Be2Zn3S5 (R3m)

Be2Zn3S5 was modelled from Mg2Zn3S5 (R3m; itself made from ZnS by substitution) by replacing Mg by Be.

How was it computed?
The geometry is from r2SCAN (our DFT code, 500 eV cutoff) under symmetry constraints. Single-point runs followed with the hybrid HSE06 (VASP).

Computing times, on virtual CPUs of a shared AMD EPYC server
Method | k-points | One run
r2SCAN (our DFT code) | 7×7×7 | 76 s on 1 CPU
TM (VASP) | 7×7×7 | not given
HSE06 (VASP) | 4×4×4 | not given
One run is the wall time to compute the 10-atom cell from scratch, at fixed geometry with those k-points, plus any analysis of its bands, orbitals and charges, which differs between methods.

In a related crystal, the mean lattice thermal conductivity at 300 K still moved with a new fit of force constants to other supercells, with denser k-meshes, and a denser mesh of phonons. The formation energy's elemental references include the S8 molecule. For the thermal conductivity, force constants were fitted to randomly displaced supercells, with k-meshes of their own, for the phonons' Boltzmann equation with three-phonon, four-phonon and isotope scattering. The crystal is perfect, ordered and at its 0 K volume, and conduction and scattering by electrons are left out. With r2SCAN or PBEsol, half of about 90 measured crystals came within a fifth and nine in ten within a factor of 2, not counting the softest and most anharmonic, for which no value is given. A random alloy can conduct several times less than an ordered one, and tens of times less if its masses differ widely. A learned potential lacks long-range dipole forces, and is typically 10 to 25% from DFT.

Where are the atoms?
The crystal is trigonal, R3m (No. 160, hexagonal axes), with a = 3.662 Å, c = 45.275 Å. Its sites are Be 3a (0, 0, 0.4641), 3a (0, 0, 0.7365); S 3a (0, 0, 0.3181), 3a (0, 0, 0.9142), 3a (0, 0, 0.5104), 3a (0, 0, 0.7829), 3a (0, 0, 0.0556); Zn 3a (0, 0, 0.2671), 3a (0, 0, 0.8633), 3a (0, 0, 0.0044).

What does the calculation predict?
Property | r2SCAN | HSE06
Band gap (eV) | 3.25 | 3.90
Formation energy (eV/atom) | −1.045 | n/a
Volume per atom (Å³) | 17.53 | n/a
Mean lattice thermal conductivity at 300 K (W/(m K)) | 19.6 | n/a

In r2SCAN the gap is indirect; the valence edge is mainly S p.

What is known of its stability?
At 0 K, r2SCAN finds no imaginary vibration at the zone centre.